Relaxed structures: LaAuGe

One point defect at a time was put into LaAuGe: Ge vacancy; La vacancy; N interstitial. The perfect cell has 24 atoms. Its lattice was held, and the atoms relaxed.

LaAuGe (P63mc), relaxed in PBE (Quantum ESPRESSO):
{"group": "P6_3mc", "cell": {"a": 4.539, "c": 8.105}, "sites": [["Au", "2b", "1/3", "2/3", 0.2431], ["Ge", "2b", "1/3", "2/3", 0.7866], ["La", "2a", 0, 0, 0.0074]]}

A neutral Ge vacancy in LaAuGe (P63mc), 24-atom cell, relaxed in PBE (Quantum ESPRESSO):
{"group": "P3m1", "cell": {"a": 9.078, "c": 8.105}, "sites": [["Au", "1a", 0, 0, 0.2452], ["Au", "1c", "2/3", "1/3", 0.7532], ["Au", "3d", 0.1643, 0.3286, 0.7465], ["Au", "3d", 0.5, 0.0001, 0.2428], ["Ge", "1c", "2/3", "1/3", 0.2858], ["Ge", "3d", 0.1654, 0.3308, 0.2816], ["Ge", "3d", 0.5009, 0.0018, 0.7815], ["La", "1b", "1/3", "2/3", 0.0117], ["La", "1b", "1/3", "2/3", 0.5065], ["La", "3d", 0.33, 0.165, 0.0051], ["La", "3d", 0.3371, 0.1685, 0.5117]]}

A neutral La vacancy in LaAuGe (P63mc), 24-atom cell, relaxed in PBE (Quantum ESPRESSO):
{"group": "P3m1", "cell": {"a": 9.078, "c": 8.105}, "sites": [["Au", "1b", "1/3", "2/3", 0.7494], ["Au", "1c", "2/3", "1/3", 0.2535], ["Au", "3d", 0.164, 0.3281, 0.2348], ["Au", "3d", 0.3329, 0.1665, 0.7398], ["Ge", "1b", "1/3", "2/3", 0.2695], ["Ge", "1c", "2/3", "1/3", 0.7812], ["Ge", "3d", 0.1621, 0.3243, 0.7962], ["Ge", "3d", 0.3319, 0.166, 0.2891], ["La", "1a", 0, 0, 0.5105], ["La", "3d", 0.0062, 0.5031, 0.5074], ["La", "3d", 0.502, 0.0041, 0.0076]]}

A neutral N interstitial in LaAuGe (P63mc), 24-atom cell, relaxed in PBE (Quantum ESPRESSO):
{"group": "P3m1", "cell": {"a": 9.078, "c": 8.105}, "sites": [["Au", "1a", 0, 0, 0.2312], ["Au", "1c", "2/3", "1/3", 0.7622], ["Au", "3d", 0.17, 0.3401, 0.7937], ["Au", "3d", 0.5012, 0.0024, 0.2879], ["Ge", "1a", 0, 0, 0.7935], ["Ge", "1c", "2/3", "1/3", 0.2448], ["Ge", "3d", 0.169, 0.338, 0.2255], ["Ge", "3d", 0.501, 0.002, 0.728], ["La", "1b", "1/3", "2/3", 0.0186], ["La", "1b", "1/3", "2/3", 0.5143], ["La", "3d", 0.2997, 0.1499, 0.5138], ["La", "3d", 0.3486, 0.1743, 0.0167], ["N", "1a", 0, 0, 0.5497]]}
